Relaxed structures: GaAlO3

Biaxial strain was applied to GaAlO3 in the (10-10) plane. Positive strain is tensile. The atoms and the rest of the lattice relaxed, so that the only stress is the imposed one.

GaAlO3 (R-3), -2.4% biaxial strain in the (10-10) plane, relaxed in PBE (VASP):
{"group": "P-1", "cell": {"a": 4.816, "b": 4.969, "c": 5.2, "alpha": 61.7, "beta": 62.41, "gamma": 61.01}, "sites": [["Al", "2i", 0.1498, 0.1538, 0.5486], ["Ga", "2i", 0.3653, 0.3554, 0.9193], ["O", "2i", 0.0541, 0.4432, 0.7385], ["O", "2i", 0.235, 0.9507, 0.2576], ["O", "2i", 0.4416, 0.7638, 0.7423]]}

GaAlO3 (R-3), -1.2% biaxial strain in the (10-10) plane, relaxed in PBE (VASP):
{"group": "P-1", "cell": {"a": 4.876, "b": 4.949, "c": 5.251, "alpha": 61.98, "beta": 62.34, "gamma": 60.49}, "sites": [["Al", "2i", 0.1504, 0.1525, 0.5475], ["Ga", "2i", 0.3623, 0.3574, 0.9205], ["O", "2i", 0.0533, 0.4429, 0.7395], ["O", "2i", 0.2352, 0.9492, 0.2586], ["O", "2i", 0.4424, 0.7641, 0.7414]]}

GaAlO3 (R-3), +1.2% biaxial strain in the (10-10) plane, relaxed in PBE (VASP):
{"group": "P-1", "cell": {"a": 4.917, "b": 4.918, "c": 5.347, "alpha": 62.67, "beta": 62.67, "gamma": 61.04}, "sites": [["Al", "2i", 0.1522, 0.1529, 0.5453], ["Ga", "2i", 0.3569, 0.3592, 0.9216], ["O", "2i", 0.0509, 0.7647, 0.7416], ["O", "2i", 0.2362, 0.5574, 0.2606], ["O", "2i", 0.443, 0.0529, 0.7392]]}

GaAlO3 (R-3), +2.4% biaxial strain in the (10-10) plane, relaxed in PBE (VASP):
{"group": "P-1", "cell": {"a": 4.904, "b": 4.908, "c": 5.398, "alpha": 91.61, "beta": 117.0, "gamma": 118.0}, "sites": [["Al", "2i", 0.3028, 0.1545, 0.4561], ["Ga", "2i", 0.2758, 0.6413, 0.9213], ["O", "2i", 0.1806, 0.9462, 0.7377], ["O", "2i", 0.2081, 0.7651, 0.2572], ["O", "2i", 0.4987, 0.4424, 0.2618]]}

GaAlO3 (R-3), +2.4% biaxial strain in the (10-10) plane, other dimensions held, relaxed in PBE (VASP):
{"group": "P-1", "cell": {"a": 4.965, "b": 4.965, "c": 5.392, "alpha": 62.94, "beta": 62.94, "gamma": 61.18}, "sites": [["Al", "2i", 0.1531, 0.1524, 0.5445], ["Ga", "2i", 0.3603, 0.357, 0.9203], ["O", "2i", 0.0539, 0.4429, 0.7386], ["O", "2i", 0.2348, 0.9491, 0.2592], ["O", "2i", 0.4439, 0.7632, 0.7391]]}
